Relaxed structures from a DFT study of Sn on Te's site in ZnTe (F-43m)

They can include metastable forms and reference structures, such as a clean host or a free molecule. Learned potentials proposed many of the starting structures, and made any amorphous part.

A periodic cell (SnTe63Zn64, charge +2), relaxed in r2SCAN+rVV10:
128
Lattice="-12.1628 0 12.1628 0 12.1628 12.1628 -12.1628 12.1628 0" pbc="T T T"
Zn -6.102 6.095 0.011
Zn -9.135 9.127 0.018
Zn -9.124 6.082 3.045
Zn -12.142 9.146 3.028
Zn -3.068 6.098 3.051
Zn -6.07 9.116 3.08
Zn -0.273 3.318 3.319
Te -4.567 4.556 4.564
Te -7.602 7.594 4.571
Te -10.615 10.674 4.555
Te -13.694 13.631 4.575
Zn -3.072 3.059 6.111
Zn -12.154 6.099 6.063
Zn -6.084 6.085 6.095
Zn -15.202 9.135 6.082
Zn -9.095 9.127 6.092
Zn -3.035 9.094 6.082
Zn -12.129 12.153 6.124
Zn -12.171 18.248 6.105
Zn -6.011 12.115 6.159
Zn -9.082 15.184 6.162
Te -7.616 4.546 7.61
Te -10.649 7.614 7.599
Te -4.564 7.593 7.61
Te -13.684 10.648 7.61
Te -7.598 10.633 7.629
Te -16.744 13.665 7.622
Te -10.64 13.684 7.629
Te -13.684 16.711 7.61
Zn -6.087 3.065 9.126
Zn -15.206 6.091 9.121
Zn -9.115 6.105 9.1
Zn -3.051 6.082 9.124
Zn -18.247 9.13 9.127
Zn -12.162 9.134 9.131
Zn -6.084 9.102 9.136
Zn -0.032 9.107 9.108
Zn -3.085 12.123 9.08
Zn -15.195 12.169 9.142
Zn -9.118 12.158 9.145
Zn -12.163 15.208 9.149
Zn -6.086 15.204 9.137
Zn -9.126 18.259 9.15
Te -10.69 4.554 10.633
Te -13.686 7.608 10.644
Te -16.72 10.642 10.649
Te -4.573 10.635 10.647
Te -7.606 13.687 10.649
Te -13.689 19.756 10.646
Te -7.615 7.583 10.663
Te -10.647 10.642 10.651
Te -19.79 13.615 10.676
Te -13.681 13.682 10.653
Te -16.729 16.707 10.659
Te -10.641 16.73 10.65
Zn -8.94 3.251 11.984
Zn -3.037 9.132 12.145
Zn -3.106 15.188 12.137
Zn -12.157 6.131 12.17
Zn -6.06 6.099 12.159
Zn -15.2 9.129 12.173
Zn -9.121 9.139 12.165
Zn -18.205 12.133 12.211
Zn -12.16 12.168 12.175
Zn -6.101 12.161 12.158
Zn -15.188 15.203 12.175
Zn -9.128 15.206 12.168
Zn -12.164 18.243 12.168
Te -13.701 4.555 13.633
Sn -22.643 13.407 13.572
Te -16.734 7.611 13.683
Te -10.643 7.616 13.688
Te -13.682 10.64 13.686
Te -7.607 10.644 13.689
Te -19.779 10.657 13.717
Te -16.708 13.678 13.694
Te -10.644 13.685 13.687
Te -4.585 13.687 13.684
Te -19.749 16.705 13.749
Te -13.681 16.727 13.69
Te -7.607 16.73 13.684
Te -16.713 19.775 13.697
Te -10.644 19.764 13.688
Te -13.653 22.848 13.661
Zn -9.126 6.132 15.201
Zn -12.169 9.136 15.212
Zn -6.091 9.134 15.202
Zn -15.189 12.154 15.216
Zn -9.132 12.168 15.202
Zn -3.08 12.155 15.166
Zn -18.171 15.188 15.247
Zn -12.163 15.204 15.203
Zn -6.104 15.214 15.207
Zn -15.175 18.262 15.205
Zn -21.149 12.267 15.351
Te -13.671 7.578 16.717
Te -16.705 10.629 16.737
Te -10.643 10.642 16.725
Te -13.682 13.684 16.723
Te -7.608 13.683 16.724
Te -22.738 16.707 16.747
Te -10.647 16.727 16.723
Te -16.696 16.752 16.738
Te -19.761 19.77 16.731
Te -13.666 19.801 16.716
Te -16.726 22.809 16.722
Te -19.647 13.707 16.846
Zn -9.132 9.128 18.239
Zn -12.173 12.159 18.23
Zn -6.098 12.168 18.233
Zn -15.191 15.203 18.242
Zn -9.131 15.205 18.228
Zn -18.237 18.257 18.254
Te -13.684 16.752 19.747
Te -13.687 10.63 19.754
Te -16.713 13.703 19.778
Te -10.647 13.68 19.754
Te -19.753 16.752 19.793
Te -22.801 19.764 19.772
Te -16.721 19.78 19.768
Te -19.767 22.803 19.761
Zn -9.161 12.135 21.246
Zn -12.19 15.194 21.225
Te -13.772 13.713 22.717
Te -16.741 16.751 22.806
Te -19.772 19.791 22.822
Te -22.828 22.811 22.815
Zn -12.251 12.277 24.202

A periodic cell (SnTe63Zn64, charge -1, net moment 1 μB), relaxed in r2SCAN+rVV10:
128
Lattice="-12.1628 0 12.1628 0 12.1628 12.1628 -12.1628 12.1628 0" pbc="T T T"
Zn -12.171 9.145 3.042
Zn -15.169 12.153 3.031
Te -13.622 13.702 4.499
Te -4.553 4.549 4.56
Te -7.598 7.588 4.564
Te -10.626 10.61 4.578
Zn -12.155 12.154 6.047
Zn -6.081 6.068 6.08
Zn -15.205 9.122 6.082
Zn -9.131 9.11 6.084
Zn -15.176 15.176 6.052
Te -7.601 4.55 7.608
Te -10.647 7.596 7.605
Te -4.561 7.595 7.601
Te -13.685 10.649 7.595
Te -7.603 10.636 7.603
Te -16.725 13.683 7.601
Te -10.644 13.679 7.591
Te -13.683 16.713 7.595
Zn -9.133 6.082 9.116
Zn -18.244 9.122 9.12
Zn -12.17 9.126 9.113
Zn -6.086 9.121 9.125
Zn -15.208 12.157 9.119
Zn -9.127 12.166 9.113
Zn -12.158 15.197 9.114
Zn -15.206 18.233 9.121
Zn -12.158 21.273 9.114
Zn -21.292 12.154 9.155
Zn -18.274 15.176 9.15
Te -10.663 4.583 10.618
Te -13.693 7.614 10.634
Te -7.606 7.593 10.645
Te -16.734 10.65 10.643
Te -10.643 10.639 10.642
Te -4.563 10.636 10.641
Te -13.686 13.681 10.64
Te -7.601 13.679 10.641
Te -16.731 16.713 10.643
Te -10.646 16.719 10.64
Te -13.688 19.751 10.638
Te -19.827 13.704 10.704
Zn -12.179 6.086 12.148
Zn -21.282 9.145 12.156
Zn -15.214 9.127 12.156
Zn -9.127 9.117 12.166
Zn -24.268 12.197 12.202
Zn -18.282 12.154 12.173
Zn -12.167 12.162 12.159
Zn -6.072 12.165 12.164
Zn -15.212 15.197 12.167
Zn -9.121 15.205 12.159
Zn -18.243 18.244 12.171
Zn -12.157 18.253 12.168
Zn -15.209 21.274 12.169
Zn -9.237 3.112 12.261
Te -13.699 4.576 13.666
Te -16.72 7.596 13.678
Te -10.644 7.591 13.682
Te -19.757 10.618 13.705
Te -13.684 10.639 13.682
Te -7.602 10.64 13.682
Sn -22.806 13.609 13.679
Te -16.735 13.678 13.681
Te -10.643 13.679 13.682
Te -4.551 13.678 13.684
Te -19.748 16.741 13.698
Te -13.685 16.719 13.68
Te -7.599 16.72 13.684
Te -16.729 19.758 13.687
Te -10.643 19.77 13.682
Te -13.698 22.779 13.659
Zn -12.053 3.108 15.103
Zn -15.206 6.079 15.191
Zn -18.244 9.114 15.191
Zn -12.159 9.117 15.198
Zn -21.346 12.2 15.163
Zn -15.213 12.166 15.198
Zn -9.121 12.161 15.204
Zn -18.268 15.184 15.22
Zn -12.167 15.205 15.204
Zn -6.074 15.198 15.197
Zn -21.275 18.247 15.211
Zn -15.207 18.242 15.207
Zn -9.128 18.251 15.197
Zn -18.24 21.289 15.207
Te -13.68 7.593 16.719
Te -16.723 10.636 16.722
Te -10.643 10.64 16.723
Te -19.751 13.647 16.738
Te -13.684 13.679 16.724
Te -7.6 13.681 16.725
Te -22.786 16.745 16.745
Te -16.727 16.719 16.72
Te -10.641 16.72 16.726
Te -19.758 19.774 16.73
Te -13.687 19.762 16.725
Te -16.717 22.811 16.723
Zn -15.201 9.121 18.238
Zn -18.239 12.172 18.249
Zn -21.266 15.185 18.222
Zn -15.21 15.206 18.244
Zn -24.318 18.246 18.247
Zn -18.246 18.239 18.242
Zn -12.171 18.244 18.245
Zn -21.281 21.289 18.248
Zn -18.243 24.32 18.245
Zn -12.161 12.166 18.253
Zn -9.128 15.198 18.251
Te -13.685 10.635 19.761
Te -16.724 13.681 19.764
Te -10.64 13.678 19.774
Te -19.766 16.721 19.764
Te -13.685 16.72 19.764
Te -22.801 19.758 19.759
Te -16.726 19.762 19.762
Te -19.764 22.811 19.771
Zn -15.21 12.173 21.278
Zn -18.243 15.206 21.279
Zn -12.185 15.186 21.303
Zn -21.281 18.243 21.282
Zn -15.207 18.244 21.282
Te -13.697 13.647 22.79
Te -16.723 16.72 22.805
Te -19.762 19.762 22.802
Te -22.824 22.772 22.783
Zn -15.182 15.186 24.304
Zn -18.242 18.244 24.317

A periodic cell (SnTe63Zn64, charge +1, net moment 1 μB), relaxed in r2SCAN+rVV10:
128
Lattice="-12.1628 0 12.1628 0 12.1628 12.1628 -12.1628 12.1628 0" pbc="T T T"
Zn -6.093 6.09 0.002
Zn -9.13 9.139 0.014
Zn -3.048 6.079 3.041
Zn -12.155 9.138 3.034
Zn -6.086 9.118 3.056
Zn -0.098 3.222 3.153
Te -4.552 4.537 4.547
Te -13.63 13.631 4.51
Te -7.595 7.584 4.566
Te -10.612 10.63 4.567
Zn -3.027 3.041 6.063
Zn -12.161 6.092 6.069
Zn -6.074 6.064 6.078
Zn -0.005 6.085 6.092
Zn -15.201 9.128 6.08
Zn -9.107 9.108 6.089
Zn -3.041 9.095 6.07
Zn -12.119 12.134 6.096
Zn -6.043 12.131 6.119
Zn -9.075 15.178 6.127
Te -7.606 4.545 7.601
Te -10.645 7.601 7.601
Te -4.561 7.581 7.596
Te -7.598 10.628 7.609
Te -13.683 10.651 7.602
Te -16.725 13.678 7.603
Te -10.638 13.68 7.609
Te -13.673 16.701 7.591
Zn -6.103 3.047 9.137
Zn -15.206 6.087 9.119
Zn -9.113 6.094 9.1
Zn -3.049 6.064 9.108
Zn -18.248 9.131 9.126
Zn -12.157 9.133 9.119
Zn -6.086 9.101 9.12
Zn -0.025 9.111 9.117
Zn -3.08 12.128 9.079
Zn -15.202 12.164 9.132
Zn -9.114 12.157 9.126
Zn -12.156 15.2 9.133
Zn -6.083 15.201 9.125
Zn -9.125 18.253 9.137
Te -10.683 4.578 10.611
Te -13.695 7.624 10.636
Te -7.608 7.586 10.647
Te -10.643 10.642 10.645
Te -4.572 10.623 10.635
Te -13.683 13.68 10.644
Te -7.603 13.683 10.643
Te -16.728 16.706 10.646
Te -10.642 16.724 10.643
Te -13.693 19.739 10.632
Te -16.737 10.655 10.652
Te -19.829 13.665 10.7
Zn -9.106 3.197 12.129
Zn -12.161 6.13 12.141
Zn -6.065 6.094 12.15
Zn -3.046 9.109 12.141
Zn -6.088 12.155 12.149
Zn -3.077 15.174 12.124
Zn -15.21 9.137 12.169
Zn -9.119 9.131 12.159
Zn -18.251 12.153 12.197
Zn -12.16 12.167 12.166
Zn -15.196 15.201 12.17
Zn -9.123 15.204 12.162
Zn -12.162 18.244 12.165
Te -13.681 4.547 13.621
Sn -22.743 13.54 13.63
Te -13.678 22.799 13.648
Te -16.724 7.599 13.685
Te -10.642 7.61 13.682
Te -13.682 10.642 13.683
Te -7.603 10.642 13.683
Te -19.784 10.656 13.719
Te -16.721 13.681 13.685
Te -10.642 13.684 13.684
Te -4.569 13.676 13.677
Te -19.746 16.733 13.719
Te -13.684 16.724 13.684
Te -7.602 16.725 13.682
Te -16.723 19.764 13.684
Te -10.644 19.765 13.684
Zn -9.101 6.135 15.2
Zn -12.164 9.133 15.203
Zn -6.078 9.135 15.198
Zn -3.052 12.134 15.156
Zn -15.201 12.161 15.208
Zn -9.126 12.164 15.2
Zn -18.216 15.191 15.228
Zn -12.164 15.205 15.203
Zn -6.094 15.199 15.192
Zn -9.125 18.246 15.202
Zn -15.194 18.252 15.202
Zn -21.254 12.258 15.287
Te -13.67 7.577 16.71
Te -16.714 10.627 16.725
Te -10.643 10.642 16.723
Te -13.685 13.684 16.722
Te -7.603 13.681 16.723
Te -22.735 16.718 16.734
Te -16.715 16.738 16.726
Te -10.643 16.725 16.723
Te -19.754 19.786 16.737
Te -13.679 19.781 16.718
Te -16.719 22.813 16.723
Te -19.689 13.683 16.795
Zn -9.127 9.138 18.249
Zn -12.174 12.16 18.237
Zn -6.091 12.166 18.236
Zn -15.204 15.205 18.24
Zn -9.132 15.201 18.236
Zn -18.236 18.254 18.249
Te -13.689 10.621 19.747
Te -16.723 13.687 19.764
Te -10.648 13.679 19.76
Te -19.756 16.744 19.782
Te -13.689 16.74 19.751
Te -22.804 19.762 19.764
Te -16.723 19.775 19.769
Te -19.769 22.817 19.774
Zn -12.193 15.192 21.25
Zn -9.161 12.148 21.283
Te -13.752 13.681 22.727
Te -16.734 16.736 22.804
Te -19.771 19.783 22.815
Te -22.837 22.804 22.814
Zn -12.226 12.254 24.271

A periodic cell (SnTe63Zn64, charge +2), relaxed in r2SCAN+rVV10:
128
Lattice="-12.1628 0 12.1628 0 12.1628 12.1628 -12.1628 12.1628 0" pbc="T T T"
Zn -6.105 6.101 0.008
Zn -9.142 9.148 0.02
Zn -9.124 6.085 3.04
Zn -3.065 6.094 3.048
Zn -12.143 9.15 3.022
Zn -6.084 9.126 3.066
Zn -0.204 3.263 3.258
Te -4.564 4.551 4.557
Te -7.6 7.597 4.564
Te -10.614 10.672 4.55
Te -13.674 13.63 4.559
Zn -3.056 3.067 6.098
Zn -12.155 6.102 6.059
Zn -6.08 6.089 6.083
Zn -0.014 6.101 6.107
Zn -15.201 9.136 6.079
Zn -9.095 9.124 6.088
Zn -3.043 9.098 6.071
Zn -12.126 12.144 6.122
Zn -6.025 12.121 6.143
Zn -9.086 15.195 6.159
Te -7.608 4.552 7.601
Te -10.646 7.612 7.596
Te -4.563 7.594 7.603
Te -13.682 10.645 7.609
Te -7.599 10.633 7.619
Te -16.728 13.669 7.606
Te -10.639 13.684 7.622
Te -13.677 16.715 7.607
Zn -6.072 3.069 9.113
Zn -15.207 6.095 9.119
Zn -9.114 6.097 9.097
Zn -3.048 6.088 9.12
Zn -18.247 9.135 9.126
Zn -12.158 9.132 9.129
Zn -6.091 9.097 9.126
Zn -0.033 9.123 9.112
Zn -3.099 12.117 9.065
Zn -15.193 12.171 9.138
Zn -9.117 12.159 9.14
Zn -12.159 15.208 9.143
Zn -6.088 15.204 9.133
Zn -9.127 18.266 9.152
Te -10.694 4.549 10.631
Te -13.684 7.609 10.643
Te -16.721 10.646 10.648
Te -10.645 10.643 10.648
Te -4.58 10.632 10.639
Te -13.68 13.684 10.649
Te -7.606 13.687 10.647
Te -10.64 16.732 10.648
Te -13.685 19.76 10.642
Te -7.615 7.581 10.657
Te -19.776 13.628 10.655
Te -16.723 16.715 10.652
Zn -8.922 3.254 11.964
Zn -3.044 9.129 12.134
Zn -3.107 15.191 12.131
Zn -12.157 6.129 12.168
Zn -6.062 6.097 12.155
Zn -15.199 9.132 12.169
Zn -9.12 9.139 12.161
Zn -18.211 12.145 12.203
Zn -12.158 12.17 12.171
Zn -6.101 12.161 12.155
Zn -15.186 15.209 12.169
Zn -9.127 15.208 12.166
Zn -12.163 18.248 12.165
Te -13.691 4.544 13.631
Te -16.733 7.612 13.68
Te -10.642 7.616 13.684
Te -13.681 10.644 13.682
Te -7.606 10.644 13.686
Te -19.791 10.681 13.715
Sn -22.785 13.45 13.673
Te -16.708 13.684 13.688
Te -10.643 13.687 13.684
Te -4.58 13.685 13.678
Te -19.754 16.706 13.746
Te -13.68 16.731 13.687
Te -7.607 16.732 13.681
Te -16.714 19.775 13.691
Te -10.643 19.77 13.684
Te -13.659 22.846 13.653
Zn -9.128 6.133 15.203
Zn -12.166 9.139 15.206
Zn -6.09 9.134 15.198
Zn -15.191 12.159 15.21
Zn -9.13 12.169 15.198
Zn -3.078 12.152 15.165
Zn -18.171 15.192 15.243
Zn -12.162 15.207 15.2
Zn -6.103 15.211 15.199
Zn -15.174 18.266 15.201
Zn -21.173 12.291 15.338
Te -13.671 7.583 16.711
Te -16.715 10.634 16.726
Te -10.642 10.643 16.721
Te -13.682 13.686 16.72
Te -7.607 13.684 16.72
Te -22.747 16.713 16.745
Te -10.646 16.731 16.72
Te -16.697 16.756 16.735
Te -19.761 19.773 16.729
Te -13.665 19.805 16.711
Te -16.726 22.809 16.72
Te -19.659 13.717 16.834
Zn -9.129 9.134 18.237
Zn -12.173 12.161 18.226
Zn -6.095 12.171 18.229
Zn -15.194 15.204 18.238
Zn -9.127 15.211 18.224
Zn -18.237 18.26 18.253
Te -13.691 10.63 19.744
Te -10.649 13.685 19.746
Te -13.688 16.756 19.742
Te -16.722 13.701 19.767
Te -19.754 16.757 19.794
Te -22.8 19.774 19.774
Te -16.722 19.784 19.767
Te -19.766 22.808 19.76
Zn -9.16 12.149 21.244
Zn -12.194 15.195 21.217
Te -13.787 13.714 22.698
Te -16.745 16.754 22.802
Te -19.778 19.803 22.824
Te -22.833 22.834 22.818
Zn -12.272 12.289 24.192

A periodic cell (SnTe63Zn64, charge +2), relaxed in r2SCAN+rVV10:
128
Lattice="-12.1628 0 12.1628 0 12.1628 12.1628 -12.1628 12.1628 0" pbc="T T T"
Zn -6.106 6.105 0.008
Zn -9.15 9.163 0.028
Zn -3.072 6.113 3.049
Zn -12.155 9.116 3.041
Zn -6.093 9.141 3.061
Zn -0.173 3.266 3.216
Te -4.556 4.54 4.54
Te -13.638 13.605 4.518
Te -7.595 7.589 4.559
Te -10.607 10.632 4.555
Zn -3.037 3.06 6.074
Zn -6.069 6.07 6.077
Zn -0.014 6.111 6.11
Zn -15.203 9.123 6.085
Zn -9.081 9.1 6.103
Zn -3.04 9.114 6.083
Zn -12.109 12.122 6.11
Zn -6.028 12.124 6.143
Zn -9.085 15.197 6.151
Te -7.602 4.551 7.6
Te -10.645 7.599 7.603
Te -4.559 7.588 7.597
Te -13.681 10.636 7.602
Te -7.594 10.624 7.622
Te -16.705 13.665 7.583
Te -10.63 13.674 7.617
Te -13.669 16.704 7.597
Zn -6.057 3.049 9.093
Zn -15.208 6.088 9.121
Zn -9.123 6.085 9.102
Zn -3.046 6.07 9.112
Zn -18.248 9.128 9.126
Zn -12.158 9.128 9.126
Zn -6.093 9.084 9.132
Zn -0.023 9.14 9.134
Zn -3.097 12.124 9.08
Zn -15.189 12.163 9.133
Zn -9.114 12.155 9.136
Zn -12.151 15.197 9.134
Zn -6.09 15.213 9.133
Zn -9.127 18.272 9.154
Te -10.708 4.546 10.622
Te -13.685 7.604 10.638
Te -16.725 10.644 10.644
Te -10.643 10.641 10.644
Te -4.579 10.622 10.638
Te -19.751 13.62 10.623
Te -13.678 13.68 10.644
Te -7.602 13.684 10.643
Te -16.724 16.712 10.643
Te -10.638 16.722 10.645
Te -13.679 19.745 10.633
Te -7.615 7.573 10.657
Zn -8.828 3.332 11.864
Zn -3.062 9.091 12.126
Zn -3.101 15.196 12.135
Zn -12.157 6.13 12.17
Zn -15.199 9.132 12.161
Zn -9.116 9.137 12.157
Zn -18.216 12.149 12.204
Zn -12.155 12.168 12.166
Zn -6.097 12.156 12.152
Zn -15.188 15.207 12.16
Zn -9.123 15.203 12.162
Zn -18.236 18.239 12.161
Zn -12.159 18.236 12.165
Te -13.703 4.564 13.633
Te -16.738 7.624 13.677
Te -10.639 7.616 13.684
Te -13.68 10.644 13.679
Te -7.603 10.642 13.684
Te -19.795 10.691 13.718
Te -16.7 13.684 13.686
Te -10.641 13.683 13.683
Te -4.575 13.671 13.671
Te -13.681 16.724 13.686
Te -7.604 16.724 13.679
Te -16.728 19.755 13.688
Te -10.643 19.762 13.683
Te -13.674 22.794 13.66
Te -19.751 16.702 13.752
Sn -23.013 13.408 13.905
Zn -9.13 6.127 15.203
Zn -12.165 9.142 15.202
Zn -6.088 9.13 15.199
Zn -3.077 12.12 15.156
Zn -15.189 12.162 15.206
Zn -9.128 12.165 15.198
Zn -18.179 15.178 15.243
Zn -12.162 15.204 15.199
Zn -6.098 15.194 15.187
Zn -15.19 18.246 15.204
Zn -9.125 18.242 15.199
Zn -21.183 12.274 15.347
Te -13.676 7.596 16.716
Te -16.712 10.638 16.724
Te -10.641 10.643 16.722
Te -13.683 13.688 16.722
Te -7.605 13.68 16.719
Te -16.709 16.746 16.739
Te -10.645 16.725 16.719
Te -19.758 19.767 16.73
Te -13.68 19.776 16.723
Te -16.725 22.799 16.728
Te -19.667 13.709 16.833
Te -22.75 16.722 16.751
Zn -9.125 9.13 18.237
Zn -12.172 12.163 18.226
Zn -6.097 12.16 18.231
Zn -15.197 15.206 18.239
Zn -9.121 15.211 18.226
Zn -12.158 18.248 18.23
Zn -18.239 18.257 18.256
Te -10.646 13.682 19.738
Te -13.683 10.64 19.757
Te -16.723 13.706 19.772
Te -13.69 16.742 19.752
Te -19.758 16.76 19.795
Te -22.799 19.783 19.781
Te -16.724 19.774 19.771
Te -19.768 22.803 19.767
Zn -12.199 15.173 21.225
Zn -9.169 12.145 21.253
Te -13.78 13.706 22.722
Te -16.746 16.755 22.804
Te -19.784 19.809 22.83
Te -22.839 22.853 22.841
Zn -12.298 12.27 24.24

A periodic cell (SnTe63Zn64, charge +1, net moment 1 μB), relaxed in r2SCAN+rVV10:
128
Lattice="-12.1628 0 12.1628 0 12.1628 12.1628 -12.1628 12.1628 0" pbc="T T T"
Zn -6.096 6.092 0.005
Zn -9.135 9.142 0.018
Zn -9.126 6.083 3.042
Zn -3.045 6.075 3.036
Zn -12.156 9.139 3.035
Zn -6.087 9.121 3.056
Zn -0.18 3.256 3.239
Te -4.55 4.539 4.547
Te -13.653 13.616 4.538
Te -7.596 7.587 4.565
Te -10.617 10.633 4.571
Zn -3.038 3.039 6.075
Zn -12.162 6.091 6.072
Zn -6.071 6.068 6.075
Zn -15.202 9.126 6.082
Zn -9.109 9.109 6.09
Zn -3.039 9.091 6.068
Zn -12.117 12.129 6.112
Zn -6.04 12.13 6.122
Zn -9.073 15.174 6.138
Zn -12.16 18.242 6.091
Te -7.603 4.552 7.6
Te -10.646 7.603 7.602
Te -4.56 7.585 7.597
Te -13.685 10.646 7.609
Te -7.598 10.628 7.61
Te -16.73 13.676 7.608
Te -10.636 13.679 7.617
Te -13.671 16.703 7.591
Zn -6.098 3.052 9.134
Zn -15.206 6.087 9.121
Zn -9.113 6.096 9.101
Zn -3.042 6.07 9.109
Zn -18.25 9.131 9.129
Zn -12.16 9.127 9.124
Zn -6.083 9.104 9.121
Zn -0.024 9.115 9.117
Zn -3.08 12.126 9.078
Zn -15.203 12.164 9.136
Zn -9.113 12.152 9.131
Zn -12.158 15.201 9.136
Zn -6.083 15.2 9.128
Zn -9.125 18.257 9.143
Te -10.672 4.577 10.612
Te -13.694 7.616 10.643
Te -7.604 7.589 10.646
Te -10.644 10.64 10.647
Te -4.57 10.626 10.638
Te -13.683 13.681 10.647
Te -7.604 13.683 10.645
Te -16.724 16.714 10.644
Te -10.643 16.725 10.645
Te -13.688 19.746 10.636
Te -16.736 10.653 10.654
Te -19.813 13.668 10.688
Zn -9.097 3.183 12.13
Zn -12.148 6.126 12.142
Zn -3.046 9.112 12.145
Zn -3.084 15.167 12.122
Zn -6.062 6.096 12.15
Zn -15.21 9.135 12.17
Zn -9.117 9.129 12.159
Zn -18.249 12.156 12.196
Zn -12.16 12.166 12.168
Zn -6.091 12.153 12.152
Zn -15.198 15.204 12.169
Zn -9.125 15.204 12.164
Zn -12.163 18.246 12.168
Te -13.675 4.536 13.616
Sn -22.683 13.511 13.571
Te -16.725 7.6 13.687
Te -10.64 7.611 13.685
Te -13.682 10.642 13.685
Te -7.605 10.641 13.685
Te -19.79 10.665 13.72
Te -16.721 13.682 13.687
Te -10.642 13.684 13.685
Te -4.571 13.675 13.679
Te -19.739 16.735 13.715
Te -13.685 16.724 13.686
Te -7.604 16.725 13.683
Te -16.722 19.765 13.687
Te -10.645 19.764 13.686
Te -13.678 22.802 13.651
Zn -9.095 6.133 15.195
Zn -12.163 9.132 15.205
Zn -6.081 9.132 15.199
Zn -3.061 12.129 15.156
Zn -15.201 12.162 15.209
Zn -9.126 12.164 15.201
Zn -18.214 15.197 15.229
Zn -12.164 15.206 15.204
Zn -6.095 15.199 15.195
Zn -15.194 18.252 15.204
Zn -21.255 12.261 15.307
Te -13.667 7.572 16.709
Te -16.713 10.627 16.725
Te -10.643 10.642 16.724
Te -13.684 13.684 16.723
Te -7.605 13.682 16.724
Te -22.727 16.709 16.732
Te -16.713 16.739 16.732
Te -10.644 16.724 16.725
Te -19.755 19.783 16.74
Te -13.678 19.78 16.72
Te -16.724 22.809 16.726
Te -19.685 13.688 16.8
Zn -12.172 12.161 18.238
Zn -6.093 12.166 18.239
Zn -15.201 15.204 18.242
Zn -9.13 15.204 18.239
Zn -9.127 9.138 18.251
Zn -18.236 18.254 18.254
Te -13.689 10.621 19.745
Te -16.723 13.688 19.766
Te -10.646 13.679 19.761
Te -19.757 16.745 19.788
Te -13.687 16.738 19.756
Te -22.804 19.763 19.767
Te -16.724 19.777 19.772
Te -19.77 22.815 19.775
Zn -9.155 12.152 21.285
Zn -12.186 15.196 21.254
Te -13.754 13.683 22.724
Te -16.735 16.738 22.806
Te -19.775 19.788 22.822
Te -22.837 22.813 22.819
Zn -12.242 12.257 24.27

A periodic cell (SnTe63Zn64, charge +1, net moment 1 μB), relaxed in r2SCAN+rVV10:
128
Lattice="-12.1628 0 12.1628 0 12.1628 12.1628 -12.1628 12.1628 0" pbc="T T T"
Zn -6.094 6.094 0.001
Zn -9.12 6.084 3.035
Zn -3.063 6.099 3.047
Zn -12.151 9.131 3.031
Zn -6.081 9.119 3.047
Te -10.614 10.646 4.549
Te -13.639 13.66 4.515
Te -4.559 4.55 4.553
Te -7.596 7.59 4.562
Zn -3.02 3.053 6.059
Zn -6.077 6.074 6.079
Zn -0.012 6.101 6.1
Zn -15.198 9.127 6.077
Zn -9.103 9.114 6.083
Zn -3.042 9.109 6.075
Zn -12.133 12.148 6.083
Zn -6.046 12.129 6.12
Zn -9.1 15.2 6.114
Te -7.606 4.545 7.603
Te -10.64 7.598 7.6
Te -4.561 7.589 7.598
Te -13.675 10.645 7.596
Te -7.598 10.625 7.615
Te -16.704 13.672 7.581
Te -10.639 13.68 7.604
Te -13.678 16.715 7.599
Zn -6.061 3.043 9.098
Zn -15.205 6.086 9.119
Zn -9.125 6.076 9.111
Zn -3.044 6.078 9.116
Zn -18.243 9.125 9.122
Zn -12.155 9.13 9.118
Zn -6.09 9.091 9.123
Zn -0.014 9.115 9.11
Zn -3.089 12.124 9.075
Zn -15.189 12.163 9.124
Zn -9.116 12.163 9.123
Zn -12.154 15.205 9.126
Zn -6.085 15.204 9.123
Zn -9.122 18.255 9.135
Te -10.706 4.538 10.636
Te -13.681 7.609 10.634
Te -16.715 10.643 10.638
Te -10.64 10.642 10.641
Te -4.578 10.621 10.635
Te -19.756 13.615 10.638
Te -13.676 13.681 10.64
Te -7.602 13.683 10.64
Te -16.724 16.707 10.646
Te -10.638 16.724 10.641
Te -13.683 19.752 10.636
Te -7.614 7.572 10.655
Zn -8.863 3.291 11.906
Zn -3.043 9.115 12.138
Zn -6.087 12.16 12.15
Zn -3.076 15.199 12.137
Zn -12.177 6.119 12.177
Zn -21.292 9.144 12.169
Zn -15.198 9.126 12.164
Zn -9.118 9.132 12.159
Zn -18.21 12.13 12.206
Zn -12.155 12.166 12.163
Zn -15.184 15.203 12.164
Zn -9.121 15.206 12.16
Zn -18.229 18.241 12.163
Zn -12.155 18.247 12.16
Te -13.663 22.813 13.65
Te -13.712 4.574 13.653
Te -16.726 7.606 13.677
Te -10.639 7.61 13.682
Te -19.767 10.648 13.707
Te -13.676 10.641 13.679
Te -7.6 10.642 13.681
Te -16.704 13.679 13.685
Te -10.639 13.684 13.681
Te -4.564 13.678 13.676
Te -13.678 16.727 13.681
Te -7.601 16.724 13.68
Te -16.718 19.762 13.683
Te -10.639 19.765 13.68
Sn -22.972 13.476 13.84
Te -19.753 16.704 13.751
Zn -12.197 3.185 15.242
Zn -9.132 6.126 15.22
Zn -12.165 9.129 15.206
Zn -6.076 9.134 15.195
Zn -3.043 12.148 15.167
Zn -15.191 12.152 15.21
Zn -9.123 12.165 15.197
Zn -18.191 15.164 15.248
Zn -12.16 15.205 15.198
Zn -6.085 15.203 15.192
Zn -15.186 18.25 15.2
Zn -21.206 12.252 15.258
Te -13.68 7.591 16.718
Te -16.717 10.631 16.723
Te -10.638 10.64 16.718
Te -13.679 13.683 16.719
Te -7.599 13.682 16.717
Te -16.706 16.738 16.728
Te -10.641 16.726 16.719
Te -19.748 19.774 16.725
Te -13.674 19.778 16.716
Te -16.712 22.809 16.715
Te -19.696 13.686 16.803
Te -22.773 16.741 16.752
Zn -9.123 9.127 18.238
Zn -12.171 12.153 18.229
Zn -6.082 12.164 18.225
Zn -15.198 15.198 18.24
Zn -9.124 15.203 18.227
Zn -12.157 18.251 18.229
Zn -18.235 18.25 18.251
Te -10.644 13.677 19.747
Te -13.684 16.737 19.75
Te -13.687 10.629 19.751
Te -16.727 13.688 19.763
Te -19.758 16.741 19.778
Te -22.799 19.767 19.765
Te -16.718 19.774 19.764
Te -19.757 22.805 19.755
Zn -9.159 12.132 21.25
Zn -12.205 15.163 21.234
Te -13.771 13.685 22.726
Te -16.738 16.741 22.799
Te -19.77 19.784 22.812
Te -22.828 22.805 22.796
Zn -12.215 12.251 24.218
